Relaxed structures: NbZn2Al

In NbZn2Al, every Nb atom was replaced by Ti, V, Mo or Ta. Each began in the structure of NbZn2Al, and the atoms and the lattice relaxed within its symmetry.

NbZn2Al (P4/mmm), relaxed in OFR2 (VASP):
{"group": "P4/mmm", "cell": {"a": 3.873, "c": 3.951}, "sites": [["Al", "1c", 0.5, 0.5, 0], ["Nb", "1a", 0, 0, 0], ["Zn", "2e", 0, 0.5, 0.5]]}

NbZn2Al (P4/mmm), relaxed in r2SCAN+SOC (our DFT code):
{"group": "P4/mmm", "cell": {"a": 3.889, "c": 3.973}, "sites": [["Al", "1c", 0.5, 0.5, 0], ["Nb", "1a", 0, 0, 0], ["Zn", "2e", 0, 0.5, 0.5]]}

NbZn2Al (P4/mmm), relaxed in HISS+SOC (our DFT code):
{"group": "P4/mmm", "cell": {"a": 3.888, "c": 3.982}, "sites": [["Al", "1c", 0.5, 0.5, 0], ["Nb", "1a", 0, 0, 0], ["Zn", "2e", 0, 0.5, 0.5]]}

TiZn2Al (P4/mmm), relaxed in PBEsol (our DFT code):
{"group": "P4/mmm", "cell": {"a": 3.854, "c": 3.911}, "sites": [["Al", "1c", 0.5, 0.5, 0], ["Ti", "1a", 0, 0, 0], ["Zn", "2e", 0, 0.5, 0.5]]}

TiZn2Al (P4/mmm), relaxed in OFR2 (VASP):
{"group": "P4/mmm", "cell": {"a": 3.856, "c": 3.917}, "sites": [["Al", "1c", 0.5, 0.5, 0], ["Ti", "1a", 0, 0, 0], ["Zn", "2e", 0, 0.5, 0.5]]}

TiZn2Al (P4/mmm), relaxed in r2SCAN+SOC (our DFT code):
{"group": "P4/mmm", "cell": {"a": 3.87, "c": 3.937}, "sites": [["Al", "1c", 0.5, 0.5, 0], ["Ti", "1a", 0, 0, 0], ["Zn", "2e", 0, 0.5, 0.5]]}

TiZn2Al (P4/mmm), relaxed in HSE06 (our DFT code):
{"group": "P4/mmm", "cell": {"a": 3.88, "c": 3.989}, "sites": [["Al", "1c", 0.5, 0.5, 0], ["Ti", "1a", 0, 0, 0], ["Zn", "2e", 0, 0.5, 0.5]]}

TiZn2Al (P4/mmm), relaxed in HISS+SOC (our DFT code):
{"group": "P4/mmm", "cell": {"a": 3.86, "c": 3.982}, "sites": [["Al", "1c", 0.5, 0.5, 0], ["Ti", "1a", 0, 0, 0], ["Zn", "2e", 0, 0.5, 0.5]]}

VZn2Al (P4/mmm), relaxed in r2SCAN (our DFT code):
{"group": "P4/mmm", "cell": {"a": 3.769, "c": 3.864}, "sites": [["Al", "1c", 0.5, 0.5, 0], ["V", "1a", 0, 0, 0], ["Zn", "2e", 0, 0.5, 0.5]]}

VZn2Al (P4/mmm), relaxed in PBEsol (our DFT code):
{"group": "P4/mmm", "cell": {"a": 3.757, "c": 3.841}, "sites": [["Al", "1c", 0.5, 0.5, 0], ["V", "1a", 0, 0, 0], ["Zn", "2e", 0, 0.5, 0.5]]}

VZn2Al (P4/mmm), relaxed in OFR2 (VASP):
{"group": "P4/mmm", "cell": {"a": 3.759, "c": 3.841}, "sites": [["Al", "1c", 0.5, 0.5, 0], ["V", "1a", 0, 0, 0], ["Zn", "2e", 0, 0.5, 0.5]]}

VZn2Al (P4/mmm), relaxed in r2SCAN+SOC (our DFT code):
{"group": "P4/mmm", "cell": {"a": 3.768, "c": 3.865}, "sites": [["Al", "1c", 0.5, 0.5, 0], ["V", "1a", 0, 0, 0], ["Zn", "2e", 0, 0.5, 0.5]]}

VZn2Al (P4/mmm), relaxed in HSE06 (our DFT code):
{"group": "P4/mmm", "cell": {"a": 3.776, "c": 3.902}, "sites": [["Al", "1c", 0.5, 0.5, 0], ["V", "1a", 0, 0, 0], ["Zn", "2e", 0, 0.5, 0.5]]}

VZn2Al (P4/mmm), relaxed in HISS+SOC (our DFT code):
{"group": "P4/mmm", "cell": {"a": 3.754, "c": 3.895}, "sites": [["Al", "1c", 0.5, 0.5, 0], ["V", "1a", 0, 0, 0], ["Zn", "2e", 0, 0.5, 0.5]]}

MoZn2Al (P4/mmm), relaxed in PBEsol (our DFT code):
{"group": "P4/mmm", "cell": {"a": 3.747, "c": 3.999}, "sites": [["Al", "1c", 0.5, 0.5, 0], ["Mo", "1a", 0, 0, 0], ["Zn", "2e", 0, 0.5, 0.5]]}

MoZn2Al (P4/mmm), relaxed in OFR2 (VASP):
{"group": "P4/mmm", "cell": {"a": 3.75, "c": 4.0}, "sites": [["Al", "1c", 0.5, 0.5, 0], ["Mo", "1a", 0, 0, 0], ["Zn", "2e", 0, 0.5, 0.5]]}

MoZn2Al (P4/mmm), relaxed in r2SCAN+SOC (our DFT code):
{"group": "P4/mmm", "cell": {"a": 3.767, "c": 4.006}, "sites": [["Al", "1c", 0.5, 0.5, 0], ["Mo", "1a", 0, 0, 0], ["Zn", "2e", 0, 0.5, 0.5]]}

MoZn2Al (P4/mmm), relaxed in HSE06 (our DFT code):
{"group": "P4/mmm", "cell": {"a": 3.765, "c": 4.051}, "sites": [["Al", "1c", 0.5, 0.5, 0], ["Mo", "1a", 0, 0, 0], ["Zn", "2e", 0, 0.5, 0.5]]}

MoZn2Al (P4/mmm), relaxed in HISS+SOC (our DFT code):
{"group": "P4/mmm", "cell": {"a": 3.771, "c": 3.995}, "sites": [["Al", "1c", 0.5, 0.5, 0], ["Mo", "1a", 0, 0, 0], ["Zn", "2e", 0, 0.5, 0.5]]}

TaZn2Al (P4/mmm), relaxed in PBEsol (our DFT code):
{"group": "P4/mmm", "cell": {"a": 3.877, "c": 3.919}, "sites": [["Al", "1c", 0.5, 0.5, 0], ["Ta", "1a", 0, 0, 0], ["Zn", "2e", 0, 0.5, 0.5]]}

TaZn2Al (P4/mmm), relaxed in OFR2 (VASP):
{"group": "P4/mmm", "cell": {"a": 3.875, "c": 3.925}, "sites": [["Al", "1c", 0.5, 0.5, 0], ["Ta", "1a", 0, 0, 0], ["Zn", "2e", 0, 0.5, 0.5]]}

TaZn2Al (P4/mmm), relaxed in r2SCAN+SOC (our DFT code):
{"group": "P4/mmm", "cell": {"a": 3.888, "c": 3.943}, "sites": [["Al", "1c", 0.5, 0.5, 0], ["Ta", "1a", 0, 0, 0], ["Zn", "2e", 0, 0.5, 0.5]]}

TaZn2Al (P4/mmm), relaxed in HSE06 (our DFT code):
{"group": "P4/mmm", "cell": {"a": 3.903, "c": 3.977}, "sites": [["Al", "1c", 0.5, 0.5, 0], ["Ta", "1a", 0, 0, 0], ["Zn", "2e", 0, 0.5, 0.5]]}

TaZn2Al (P4/mmm), relaxed in HISS+SOC (our DFT code):
{"group": "P4/mmm", "cell": {"a": 3.89, "c": 3.961}, "sites": [["Al", "1c", 0.5, 0.5, 0], ["Ta", "1a", 0, 0, 0], ["Zn", "2e", 0, 0.5, 0.5]]}

VZn2Al (P4/mmm), held on the lattice of NbZn2Al, relaxed in r2SCAN (our DFT code):
{"group": "P4/mmm", "cell": {"a": 3.89, "c": 3.972}, "sites": [["Al", "1c", 0.5, 0.5, 0], ["V", "1a", 0, 0, 0], ["Zn", "2e", 0, 0.5, 0.5]]}

VZn2Al (P4/mmm), held on the lattice of NbZn2Al, relaxed in PBEsol (our DFT code):
{"group": "P4/mmm", "cell": {"a": 3.873, "c": 3.944}, "sites": [["Al", "1c", 0.5, 0.5, 0], ["V", "1a", 0, 0, 0], ["Zn", "2e", 0, 0.5, 0.5]]}

VZn2Al (P4/mmm), held on the lattice of NbZn2Al, relaxed in OFR2 (VASP):
{"group": "P4/mmm", "cell": {"a": 3.873, "c": 3.951}, "sites": [["Al", "1c", 0.5, 0.5, 0], ["V", "1a", 0, 0, 0], ["Zn", "2e", 0, 0.5, 0.5]]}

VZn2Al (P4/mmm), held on the lattice of NbZn2Al, relaxed in r2SCAN+SOC (our DFT code):
{"group": "P4/mmm", "cell": {"a": 3.889, "c": 3.973}, "sites": [["Al", "1c", 0.5, 0.5, 0], ["V", "1a", 0, 0, 0], ["Zn", "2e", 0, 0.5, 0.5]]}

VZn2Al (P4/mmm), held on the lattice of NbZn2Al, relaxed in HSE06 (our DFT code):
{"group": "P4/mmm", "cell": {"a": 3.9, "c": 3.997}, "sites": [["Al", "1c", 0.5, 0.5, 0], ["V", "1a", 0, 0, 0], ["Zn", "2e", 0, 0.5, 0.5]]}

VZn2Al (P4/mmm), held on the lattice of NbZn2Al, relaxed in HISS+SOC (our DFT code):
{"group": "P4/mmm", "cell": {"a": 3.888, "c": 3.982}, "sites": [["Al", "1c", 0.5, 0.5, 0], ["V", "1a", 0, 0, 0], ["Zn", "2e", 0, 0.5, 0.5]]}
